ZrNbSi2 (Immm)

This crystal was derived from TiNbSi2 (Pmm2; itself made from TiSi by substitution) by replacing Ti by Zr.

Method
Structure relaxed by PBEsol in a DFT program. Relaxed separately: the machine-learned potential PET-OMat-S and r2SCAN.

Computing times, on virtual CPUs of a shared Intel Xeon (Granite Rapids) server
Method | k-points | One run
PBEsol | 12×12×12 | 89 s on 1 CPU
r2SCAN | 12×12×12 | 69 s on 1 CPU
PET-OMat-S | n/a | under 1 s on 1 CPU
One run is the wall time to compute the 4-atom cell from scratch, at fixed geometry with those k-points, plus any analysis of its bands, orbitals and charges, which differs between methods.

A machine-learned potential finds that this structure, once disturbed, distorts and gains at least 306 meV per atom. The density of states is a broadened average over interpolated bands, and can be 20% or more from the value at the Fermi level itself. The Fermi velocity is from interpolated bands, which at times puts it 10 to 20% too low.

Structure
Orthorhombic, Immm (No. 71), with a = 3.701 Å, b = 4.719 Å, c = 7.561 Å
Si 4j (1/2, 0, 0.246)
Zr 2c (0, 0, 1/2)
Nb 2a (0, 0, 0)

Properties
Property | PBEsol | PET-OMat-S | r2SCAN
Formation energy (eV/atom) | −0.521 | −0.449 | −0.448
Volume per atom (Å³) | 16.51 | 17.09 | 16.92
Density of states at E_F (states/eV per atom) | 0.45 | n/a | 0.42
Highest phonon at Γ (cm⁻¹) | 369 | 371 | n/a
Mean Fermi velocity (10⁵ m/s) | 6.1 | n/a | 6.3

It has no band gap in PBEsol, and the states at the Fermi level are mainly Nb d and Zr d.

Stability
At 0 K, PBEsol finds it unstable against strain.